Orthorhombic Li3Nb3FeOs2Sn3 from first principles

This crystal was built from LiNbFeSn (F-43m) by replacing 66.7% of the Fe by Os in an ordered pattern.

Method
We optimised the atoms and lattice with plane-wave HSE06 in our DFT code, keeping the symmetry. For comparison we relaxed it with r2SCAN (our DFT code), the machine-learned potential MACE-MPA-0 and mBEEF (VASP).

Computing times, on virtual CPUs of a shared AMD EPYC server
Method | k-points | One run
HSE06 (our DFT code) | 4×4×4 | 1.7 min on 2 CPUs
r2SCAN (our DFT code) | 6×6×6 | 2 min on 1 CPU
mBEEF (VASP) | 6×6×6 | not given
N12-SX (VASP) | 3×3×3 | not given
MACE-MPA-0 | n/a | under 1 s on 1 CPU
One run is the wall time to compute the 12-atom cell from scratch, at fixed geometry with those k-points, plus any analysis of its bands, orbitals and charges, which differs between methods. Semilocal runs correct the energies, forces and stresses of HSE06 (our DFT code) for a coarse k-mesh, and a single run's time leaves them out.

The properties listed below are for a state with no moment on Fe. Spin-orbit coupling is left out of the properties listed below, though the crystal holds Os. mBEEF is a meta-GGA that was fitted to molecules, solids and adsorption together. mBEEF typically makes a semiconductor's gap 0.5 eV too narrow. The HSE06 k-mesh is coarse, which can put its gap about 0.05 eV off.

Structure
The crystal is orthorhombic (Imm2). Its primitive cell in POSCAR format:
Li3Nb3FeOs2Sn3
1.0
3.1144 3.1144 0
0 0 6.2417
3.109 -6.2234 3.1209
Li Fe Os Nb Sn
3 1 2 3 3
Direct
0 0.0021 0
0.3263 0.6727 0.6526
0.6737 0.3253 0.3474
0 0.4981 0
0.3342 0.1664 0.6684
0.6658 0.8348 0.3316
0.5 0.7431 0
0.8365 0.4177 0.673
0.1635 0.0907 0.327
0.5 0.2635 0
0.8383 0.9045 0.6766
0.1617 0.5811 0.3234

Stability
At 0 K, HSE06 finds no imaginary vibration at the zone centre. Its HSE06 energy of mixing from LiNbFeSn and LiNbOsSn in the F-43m structure is +6 meV/atom.

Properties
Property | HSE06 | r2SCAN | MACE-MPA-0 | mBEEF
Band gap (eV) | 0.98 | 0.61 | n/a | 0.59
Formation energy (eV/atom) | −0.255 | −0.278 | −0.241 | −0.349
Volume per atom (Å³) | 15.12 | 15.37 | 15.32 | 14.94
Bulk modulus (GPa) | n/a | n/a | 177 | n/a
Shear modulus (GPa) | n/a | n/a | 75 | n/a
Debye temperature from elasticity (K) | n/a | n/a | 369 | n/a

In HSE06 the gap is indirect.